Crystal record: Ti4HfMoO10 (Cm)

Ti4HfMoO10 was derived from Ti2HfO5 (Cm; itself made from Ti3O5 by substitution) by replacing 50% of the Hf by Mo in an ordered pattern.

The DFT code relaxed the cell in PBEsol, with the DFT code's soft PAW datasets, plane waves to 420 eV, Gaussian smearing of 0.1 eV. A copy was also relaxed with the machine-learned potential PET-OMat-S and r2SCAN.

Computing times, on virtual CPUs of a shared Intel Xeon (Granite Rapids) server
Method | k-points | One run
PBEsol | 9×9×4 | 86 s on 4 CPUs
r2SCAN | 9×9×4 | 1.8 min on 4 CPUs
PET-OMat-S | n/a | under 1 s on 1 CPU
One run is the wall time to compute the 16-atom cell from scratch, at fixed geometry with those k-points, plus any analysis of its bands, orbitals and charges, which differs between methods.

The density of states is a broadened average over interpolated bands, and can be 20% or more from the value at the Fermi level itself.

The crystal is monoclinic (Cm). Its primitive cell in POSCAR format:
Ti4HfMoO10
1.0
-1.9734 4.9044 -0.1396
1.9734 4.9044 -0.1396
0 -0.0848 -9.2978
O Ti Mo Hf
10 4 1 1
Direct
0.4184 0.4184 0.6517
0.5575 0.5575 0.3504
0.322 0.322 0.9428
0.6788 0.6788 0.0656
0.1254 0.1254 0.5607
0.8615 0.8615 0.4357
0.7692 0.7692 0.7508
0.262 0.262 0.2548
0.9583 0.9583 0.1481
0.0608 0.0608 0.8586
0.9298 0.9298 0.6141
0.1477 0.1477 0.0777
0.7417 0.7417 0.2741
0.2304 0.2304 0.7222
0.06 0.06 0.3429
0.8767 0.8767 0.95

Formation energy (eV/atom): PBEsol gives −2.861, r2SCAN gives −3.020
Volume per atom (Å³): PBEsol gives 11.25, PET-OMat-S gives 12.26, r2SCAN gives 11.58
Bulk modulus (GPa): PET-OMat-S gives 105
Density of states within 0.4 eV of E_F (states/eV per atom): PBEsol gives 0.33, r2SCAN gives 0.28

It has no band gap in PBEsol, and the states at the Fermi level are mainly Ti d. The tight-binding model GFN1-xTB disagrees on the density of states within 0.4 eV of E_F, giving 0.77 states/eV per atom.

At 0 K, PET-OMat-S finds no imaginary vibration in a supercell of 64 atoms. Its PBEsol energy of mixing from Ti2HfO5 and Ti2MoO5 in the Cm structure is −6 meV/atom.